Relaxed structures: FeCo6Ga3

A uniaxial stress strained FeCo6Ga3 along [100]. Positive strain is tensile. Indices refer to the conventional cell of the ordered crystal (P21/m). The atoms and the rest of the lattice relaxed, so that the only stress is the imposed one.

FeCo6Ga3 (P21/m), spin-polarized, relaxed in PBEsol:
{"group": "P2_1/m", "cell": {"a": 6.92, "b": 3.985, "c": 8.47, "beta": 106.09}, "sites": [["Co", "2e", 0.0468, 0.25, 0.8984], ["Co", "2e", 0.1439, 0.75, 0.6955], ["Co", "2e", 0.1481, 0.25, 0.2009], ["Co", "2e", 0.243, 0.25, 0.4964], ["Co", "2e", 0.3448, 0.75, 0.2996], ["Co", "2e", 0.4489, 0.25, 0.0998], ["Fe", "2e", 0.0506, 0.75, 0.3988], ["Ga", "2e", 0.245, 0.75, 0.0017], ["Ga", "2e", 0.3464, 0.25, 0.7983], ["Ga", "2e", 0.4516, 0.75, 0.6013]]}

FeCo6Ga3 (P21/m), -3% uniaxial strain along [100], spin-polarized, relaxed in PBEsol:
{"group": "P2_1/m", "cell": {"a": 6.712, "b": 4.05, "c": 8.564, "beta": 107.32}, "sites": [["Co", "2e", 0.0475, 0.25, 0.8972], ["Co", "2e", 0.1449, 0.75, 0.6956], ["Co", "2e", 0.1483, 0.25, 0.2005], ["Co", "2e", 0.2445, 0.25, 0.4972], ["Co", "2e", 0.3452, 0.75, 0.2999], ["Co", "2e", 0.449, 0.25, 0.0991], ["Fe", "2e", 0.0509, 0.75, 0.3997], ["Ga", "2e", 0.2435, 0.75, 0.0009], ["Ga", "2e", 0.3466, 0.25, 0.798], ["Ga", "2e", 0.4529, 0.75, 0.6022]]}

FeCo6Ga3 (P21/m), -3% uniaxial strain along [100], spin-polarized, relaxed in r2SCAN:
{"group": "P2_1/m", "cell": {"a": 6.76, "b": 4.083, "c": 8.644, "beta": 106.73}, "sites": [["Co", "2e", 0.0444, 0.25, 0.8983], ["Co", "2e", 0.1413, 0.75, 0.6965], ["Co", "2e", 0.1525, 0.25, 0.1995], ["Co", "2e", 0.244, 0.25, 0.4942], ["Co", "2e", 0.3409, 0.75, 0.2981], ["Co", "2e", 0.447, 0.25, 0.1017], ["Fe", "2e", 0.0487, 0.75, 0.4009], ["Ga", "2e", 0.2498, 0.75, 0.9988], ["Ga", "2e", 0.3467, 0.25, 0.7979], ["Ga", "2e", 0.4486, 0.75, 0.6008]]}

FeCo6Ga3 (P21/m), -1.5% uniaxial strain along [100], spin-polarized, relaxed in PBEsol:
{"group": "P2_1/m", "cell": {"a": 6.815, "b": 4.016, "c": 8.514, "beta": 106.64}, "sites": [["Co", "2e", 0.047, 0.25, 0.8979], ["Co", "2e", 0.1443, 0.75, 0.6954], ["Co", "2e", 0.1482, 0.25, 0.2007], ["Co", "2e", 0.2436, 0.25, 0.4966], ["Co", "2e", 0.3451, 0.75, 0.2997], ["Co", "2e", 0.449, 0.25, 0.0995], ["Fe", "2e", 0.0507, 0.75, 0.3991], ["Ga", "2e", 0.2445, 0.75, 0.0012], ["Ga", "2e", 0.3464, 0.25, 0.7981], ["Ga", "2e", 0.4521, 0.75, 0.6016]]}

FeCo6Ga3 (P21/m), -1.5% uniaxial strain along [100], spin-polarized, relaxed in r2SCAN:
{"group": "P2_1/m", "cell": {"a": 6.865, "b": 4.059, "c": 8.606, "beta": 106.49}, "sites": [["Co", "2e", 0.0435, 0.25, 0.8983], ["Co", "2e", 0.1404, 0.75, 0.6964], ["Co", "2e", 0.1527, 0.25, 0.1992], ["Co", "2e", 0.2432, 0.25, 0.4939], ["Co", "2e", 0.3405, 0.75, 0.2981], ["Co", "2e", 0.4472, 0.25, 0.1018], ["Fe", "2e", 0.0487, 0.75, 0.4008], ["Ga", "2e", 0.2501, 0.75, 0.9989], ["Ga", "2e", 0.3465, 0.25, 0.798], ["Ga", "2e", 0.4483, 0.75, 0.6007]]}

FeCo6Ga3 (P21/m), +1.5% uniaxial strain along [100], spin-polarized, relaxed in PBEsol:
{"group": "P2_1/m", "cell": {"a": 7.024, "b": 3.954, "c": 8.431, "beta": 105.55}, "sites": [["Co", "2e", 0.0467, 0.25, 0.899], ["Co", "2e", 0.1436, 0.75, 0.6957], ["Co", "2e", 0.148, 0.25, 0.2014], ["Co", "2e", 0.2423, 0.25, 0.4963], ["Co", "2e", 0.3443, 0.75, 0.2997], ["Co", "2e", 0.4488, 0.25, 0.1], ["Fe", "2e", 0.0505, 0.75, 0.3985], ["Ga", "2e", 0.2453, 0.75, 0.0023], ["Ga", "2e", 0.3465, 0.25, 0.7985], ["Ga", "2e", 0.4512, 0.75, 0.6011]]}

FeCo6Ga3 (P21/m), +1.5% uniaxial strain along [100], spin-polarized, relaxed in r2SCAN:
{"group": "P2_1/m", "cell": {"a": 7.075, "b": 4.015, "c": 8.552, "beta": 106.28}, "sites": [["Co", "2e", 0.042, 0.25, 0.8986], ["Co", "2e", 0.1388, 0.75, 0.6968], ["Co", "2e", 0.153, 0.25, 0.1988], ["Co", "2e", 0.2416, 0.25, 0.4939], ["Co", "2e", 0.3393, 0.75, 0.2984], ["Co", "2e", 0.4474, 0.25, 0.102], ["Fe", "2e", 0.0488, 0.75, 0.4007], ["Ga", "2e", 0.2507, 0.75, 0.9995], ["Ga", "2e", 0.3463, 0.25, 0.7982], ["Ga", "2e", 0.4481, 0.75, 0.6005]]}

FeCo6Ga3 (P21/m), +3% uniaxial strain along [100], spin-polarized, relaxed in PBEsol:
{"group": "P2_1/m", "cell": {"a": 7.128, "b": 3.92, "c": 8.392, "beta": 104.92}, "sites": [["Co", "2e", 0.0466, 0.25, 0.8995], ["Co", "2e", 0.1432, 0.75, 0.696], ["Co", "2e", 0.1478, 0.25, 0.2019], ["Co", "2e", 0.2418, 0.25, 0.4965], ["Co", "2e", 0.3441, 0.75, 0.3], ["Co", "2e", 0.4488, 0.25, 0.1003], ["Fe", "2e", 0.0506, 0.75, 0.3983], ["Ga", "2e", 0.2455, 0.75, 0.0031], ["Ga", "2e", 0.3466, 0.25, 0.7988], ["Ga", "2e", 0.4509, 0.75, 0.6009]]}

FeCo6Ga3 (P21/m), +3% uniaxial strain along [100], spin-polarized, relaxed in r2SCAN:
{"group": "P2_1/m", "cell": {"a": 7.178, "b": 3.992, "c": 8.53, "beta": 106.21}, "sites": [["Co", "2e", 0.0412, 0.25, 0.8988], ["Co", "2e", 0.1379, 0.75, 0.6972], ["Co", "2e", 0.1532, 0.25, 0.1988], ["Co", "2e", 0.2406, 0.25, 0.494], ["Co", "2e", 0.3386, 0.75, 0.2987], ["Co", "2e", 0.4475, 0.25, 0.1022], ["Fe", "2e", 0.0489, 0.75, 0.4007], ["Ga", "2e", 0.2509, 0.75, 0.9999], ["Ga", "2e", 0.3462, 0.25, 0.7984], ["Ga", "2e", 0.448, 0.75, 0.6005]]}

FeCo6Ga3 (P21/m), +3% uniaxial strain along [100], other dimensions held, spin-polarized, relaxed in PBEsol:
{"group": "P2_1/m", "cell": {"a": 7.127, "b": 3.985, "c": 8.49, "beta": 106.55}, "sites": [["Co", "2e", 0.0459, 0.25, 0.8987], ["Co", "2e", 0.1428, 0.75, 0.696], ["Co", "2e", 0.1477, 0.25, 0.2006], ["Co", "2e", 0.2415, 0.25, 0.4961], ["Co", "2e", 0.3427, 0.75, 0.3004], ["Co", "2e", 0.4486, 0.25, 0.0999], ["Fe", "2e", 0.0502, 0.75, 0.399], ["Ga", "2e", 0.2452, 0.75, 0.0026], ["Ga", "2e", 0.3464, 0.25, 0.7985], ["Ga", "2e", 0.4515, 0.75, 0.6015]]}

FeCo6Ga3 (P21/m), +3% uniaxial strain along [100], other dimensions held, spin-polarized, relaxed in r2SCAN:
{"group": "P2_1/m", "cell": {"a": 7.18, "b": 4.037, "c": 8.596, "beta": 106.8}, "sites": [["Co", "2e", 0.0416, 0.25, 0.8988], ["Co", "2e", 0.1382, 0.75, 0.6973], ["Co", "2e", 0.1528, 0.25, 0.1991], ["Co", "2e", 0.2409, 0.25, 0.4942], ["Co", "2e", 0.3383, 0.75, 0.2991], ["Co", "2e", 0.4471, 0.25, 0.1022], ["Fe", "2e", 0.0487, 0.75, 0.401], ["Ga", "2e", 0.2506, 0.75, 0.0002], ["Ga", "2e", 0.3462, 0.25, 0.7986], ["Ga", "2e", 0.4481, 0.75, 0.6007]]}
